Relaxed structures: Ag3Cu

Films of Ag3Cu were cut with (0001) or (10-10) faces. Each has the bulk's composition, and bare surfaces. The in-plane lattice was held at the bulk's, and all atoms relaxed.

Ag3Cu (P63/mmc), relaxed in SG4 (VASP):
{"group": "P6_3/mmc", "cell": {"a": 5.594, "c": 4.56}, "sites": [["Ag", "6h", 0.1691, 0.3383, 0.25], ["Cu", "2d", "1/3", "2/3", 0.75]]}

The (0001) surface of Ag3Cu (P63/mmc), 9.1 Å film, relaxed in r2SCAN (VASP):
16
Lattice="5.6578 0 0 -2.8289 4.8998 0 0 0 19.8397" pbc="T T F"
Ag 1.427 0.824 6.468
Ag 4.231 0.824 6.468
Ag 2.829 3.252 6.468
Cu 0 3.267 6.613
Cu 2.829 1.633 8.756
Ag 0 1.656 8.787
Ag -1.395 4.072 8.787
Ag 1.395 4.072 8.787
Ag 1.434 0.828 11.053
Ag 4.224 0.828 11.053
Ag 2.829 3.244 11.053
Cu 0 3.267 11.083
Cu 2.829 1.633 13.227
Ag 0 1.647 13.371
Ag -1.402 4.076 13.371
Ag 1.402 4.076 13.371

The (0001) surface of Ag3Cu (P63/mmc), 9.1 Å film, relaxed in PBEsol (VASP):
16
Lattice="5.5905 0 0 -2.7952 4.8415 0 0 0 19.8397" pbc="T T F"
Ag 1.409 0.814 6.503
Ag 4.181 0.814 6.503
Ag 2.795 3.214 6.503
Cu 0 3.228 6.633
Ag 0 1.634 8.795
Cu 2.795 1.614 8.775
Ag -1.38 4.025 8.795
Ag 1.38 4.025 8.795
Ag 1.415 0.817 11.044
Ag 4.176 0.817 11.044
Ag 2.795 3.208 11.044
Cu 0 3.228 11.065
Cu 2.795 1.614 13.207
Ag 0 1.627 13.337
Ag -1.386 4.028 13.337
Ag 1.386 4.028 13.337

The (0001) surface of Ag3Cu (P63/mmc), 9.1 Å film, relaxed in SG4 (VASP):
16
Lattice="5.5941 0 0 -2.797 4.8446 0 0 0 19.8397" pbc="T T F"
Ag 1.41 0.814 6.5
Ag 4.184 0.814 6.5
Ag 2.797 3.217 6.5
Cu 0 3.23 6.631
Ag 0 1.635 8.795
Cu 2.797 1.615 8.774
Ag -1.381 4.027 8.795
Ag 1.381 4.027 8.795
Ag 1.416 0.817 11.045
Ag 4.179 0.817 11.045
Ag 2.797 3.21 11.045
Cu 0 3.23 11.066
Cu 2.797 1.615 13.208
Ag 0 1.628 13.34
Ag -1.387 4.031 13.34
Ag 1.387 4.031 13.34

The (10-10) surface of Ag3Cu (P63/mmc), 9.7 Å film, relaxed in r2SCAN (VASP):
16
Lattice="4.6061 0 0 0 5.6578 0 0 0 21.0449" pbc="T T F"
Ag 3.455 1.427 6.509
Ag 3.455 4.231 6.509
Ag 1.152 0 7.23
Cu 1.152 2.829 7.326
Cu 3.455 0 8.862
Ag 3.455 2.829 8.873
Ag 1.152 1.38 9.707
Ag 1.152 4.278 9.707
Ag 3.455 1.38 11.338
Ag 3.455 4.278 11.338
Cu 1.152 0 12.183
Ag 1.152 2.829 12.172
Cu 3.455 2.829 13.719
Ag 3.455 0 13.815
Ag 1.152 1.427 14.536
Ag 1.152 4.231 14.536

The (10-10) surface of Ag3Cu (P63/mmc), 9.7 Å film, relaxed in PBEsol (VASP):
16
Lattice="4.5595 0 0 0 5.5905 0 0 0 21.0449" pbc="T T F"
Ag 3.42 1.409 6.552
Ag 3.42 4.182 6.552
Ag 1.14 0 7.27
Cu 1.14 2.795 7.359
Cu 3.42 0 8.883
Ag 3.42 2.795 8.892
Ag 1.14 1.366 9.717
Ag 1.14 4.224 9.717
Ag 3.42 1.366 11.328
Ag 3.42 4.224 11.328
Cu 1.14 0 12.162
Ag 1.14 2.795 12.153
Cu 3.42 2.795 13.686
Ag 3.42 0 13.775
Ag 1.14 1.409 14.493
Ag 1.14 4.182 14.493

The (10-10) surface of Ag3Cu (P63/mmc), 9.7 Å film, relaxed in SG4 (VASP):
16
Lattice="4.5599 0 0 0 5.5941 0 0 0 21.0449" pbc="T T F"
Ag 3.42 1.41 6.541
Ag 3.42 4.184 6.541
Ag 1.14 0 7.274
Cu 1.14 2.797 7.361
Cu 3.42 0 8.879
Ag 3.42 2.797 8.886
Ag 1.14 1.368 9.72
Ag 1.14 4.226 9.72
Ag 3.42 1.368 11.325
Ag 3.42 4.226 11.325
Cu 1.14 0 12.166
Ag 1.14 2.797 12.159
Cu 3.42 2.797 13.683
Ag 3.42 0 13.771
Ag 1.14 1.41 14.504
Ag 1.14 4.184 14.504
